Relaxed structures: ZrNbC2

One point defect at a time was put into ZrNbC2: C vacancy; Nb vacancy. The perfect cell has 28 atoms. Its lattice was held, and the atoms relaxed.

A neutral C vacancy in ZrNbC2 (R-3m), 28-atom cell, relaxed in PBEsol (Quantum ESPRESSO):
{"group": "R3", "cell": {"a": 8.501, "c": 15.807}, "sites": [["C", "3a", 0, 0, 0.2457], ["C", "9b", 0.0457, 0.8073, 0.9131], ["C", "9b", 0.0486, 0.8092, 0.4205], ["C", "9b", 0.1392, 0.4273, 0.2459], ["C", "9b", 0.1418, 0.4267, 0.7536], ["Nb", "3a", 0, 0, 0.4991], ["Nb", "9b", 0.0442, 0.8063, 0.1658], ["Nb", "9b", 0.1305, 0.4173, 0.5033], ["Zr", "3a", 0, 0, 0], ["Zr", "9b", 0.0462, 0.8027, 0.6637], ["Zr", "9b", 0.1418, 0.4289, 0.0011]]}

A neutral Nb vacancy in ZrNbC2 (R-3m), 28-atom cell, relaxed in PBEsol (Quantum ESPRESSO):
{"group": "R-3", "cell": {"a": 8.501, "c": 15.807}, "sites": [["C", "6c", 0, 0, 0.2485], ["C", "18f", 0.0453, 0.8074, 0.9126], ["C", "18f", 0.0499, 0.798, 0.4195], ["Nb", "18f", 0.05, 0.8071, 0.167], ["Zr", "3a", 0, 0, 0], ["Zr", "18f", 0.0509, 0.8154, 0.6632]]}
